Relaxed structures: NbRu2Ni

In NbRu2Ni, one Nb atom in 8 was replaced by Ti, Hf or Ta. All runs used one cell of 32 atoms, in which the atoms and the lattice relaxed.

Ti substituting for Nb in NbRu2Ni (P4/mmm), 1 in 8, relaxed in r2SCAN:
{"group": "I4/mmm", "cell": {"a": 7.657, "c": 14.87}, "sites": [["Nb", "2b", 0, 0, 0.5], ["Nb", "4c", 0, 0.5, 0], ["Nb", "4d", 0, 0.5, 0.25], ["Nb", "4e", 0, 0, 0.25], ["Ni", "8f", 0.25, 0.25, 0.25], ["Ni", "8h", 0.2493, 0.2493, 0], ["Ru", "16n", 0, 0.2479, 0.1241], ["Ru", "16n", 0, 0.2495, 0.3751], ["Ti", "2a", 0, 0, 0]]}

Ti substituting for Nb in NbRu2Ni (P4/mmm), 1 in 8, relaxed in PBEsol:
{"group": "I4/mmm", "cell": {"a": 7.605, "c": 14.855}, "sites": [["Nb", "2b", 0, 0, 0.5], ["Nb", "4c", 0, 0.5, 0], ["Nb", "4d", 0, 0.5, 0.25], ["Nb", "4e", 0, 0, 0.25], ["Ni", "8f", 0.25, 0.25, 0.25], ["Ni", "8h", 0.2493, 0.2493, 0], ["Ru", "16n", 0, 0.248, 0.1241], ["Ru", "16n", 0, 0.2496, 0.3751], ["Ti", "2a", 0, 0, 0]]}

Hf substituting for Nb in NbRu2Ni (P4/mmm), 1 in 8, relaxed in r2SCAN:
{"group": "I4/mmm", "cell": {"a": 7.675, "c": 14.956}, "sites": [["Hf", "2a", 0, 0, 0], ["Nb", "2b", 0, 0, 0.5], ["Nb", "4c", 0, 0.5, 0], ["Nb", "4d", 0, 0.5, 0.25], ["Nb", "4e", 0, 0, 0.249], ["Ni", "8f", 0.25, 0.25, 0.25], ["Ni", "8h", 0.248, 0.248, 0.5], ["Ru", "16n", 0, 0.2496, 0.375], ["Ru", "16n", 0, 0.2537, 0.1265]]}

Hf substituting for Nb in NbRu2Ni (P4/mmm), 1 in 8, relaxed in PBEsol:
{"group": "I4/mmm", "cell": {"a": 7.623, "c": 14.939}, "sites": [["Hf", "2a", 0, 0, 0], ["Nb", "2b", 0, 0, 0.5], ["Nb", "4c", 0, 0.5, 0], ["Nb", "4d", 0, 0.5, 0.25], ["Nb", "4e", 0, 0, 0.2491], ["Ni", "8f", 0.25, 0.25, 0.25], ["Ni", "8h", 0.2477, 0.2477, 0.5], ["Ru", "16n", 0, 0.2496, 0.375], ["Ru", "16n", 0, 0.2536, 0.1265]]}

Ta substituting for Nb in NbRu2Ni (P4/mmm), 1 in 8, relaxed in r2SCAN:
{"group": "I4/mmm", "cell": {"a": 7.671, "c": 14.89}, "sites": [["Nb", "2b", 0, 0, 0.5], ["Nb", "4c", 0, 0.5, 0], ["Nb", "4d", 0, 0.5, 0.25], ["Nb", "4e", 0, 0, 0.2501], ["Ni", "8f", 0.25, 0.25, 0.25], ["Ni", "8h", 0.2496, 0.2496, 0], ["Ru", "16n", 0, 0.2498, 0.3751], ["Ru", "16n", 0, 0.2498, 0.125], ["Ta", "2a", 0, 0, 0]]}

Ta substituting for Nb in NbRu2Ni (P4/mmm), 1 in 8, relaxed in PBEsol:
{"group": "I4/mmm", "cell": {"a": 7.619, "c": 14.876}, "sites": [["Nb", "2b", 0, 0, 0.5], ["Nb", "4c", 0, 0.5, 0], ["Nb", "4d", 0, 0.5, 0.25], ["Nb", "4e", 0, 0, 0.2501], ["Ni", "8f", 0.25, 0.25, 0.25], ["Ni", "8h", 0.2497, 0.2497, 0], ["Ru", "16n", 0, 0.2499, 0.3751], ["Ru", "16n", 0, 0.25, 0.125], ["Ta", "2a", 0, 0, 0]]}
